Relaxed structures: InSnCrF6

In InSnCrF6, every F atom was replaced by H or Cl. Each began in the structure of InSnCrF6, and the atoms and the lattice relaxed within its symmetry.

InSnCrF6 (P3), spin-polarized, relaxed in rVV10:
{"group": "P3", "cell": {"a": 5.803, "c": 4.948}, "sites": [["Cr", "1b", "1/3", "2/3", 0.452], ["F", "3d", 0.0008, 0.4688, 0.2425], ["F", "3d", 0.1317, 0.7793, 0.6638], ["In", "1a", 0, 0, 0.0354], ["Sn", "1c", "2/3", "1/3", 0.5515]]}

InSnCrH6 (P-6m2), spin-polarized, unstable to distortion according to a learned potential, relaxed in r2SCAN+rVV10:
{"group": "P-6m2", "cell": {"a": 4.652, "c": 5.445}, "sites": [["Cr", "1a", 0, 0, 0], ["H", "6n", 0.3173, 0.1586, 0.1919], ["In", "1f", "2/3", "1/3", 0.5], ["Sn", "1c", "1/3", "2/3", 0]]}
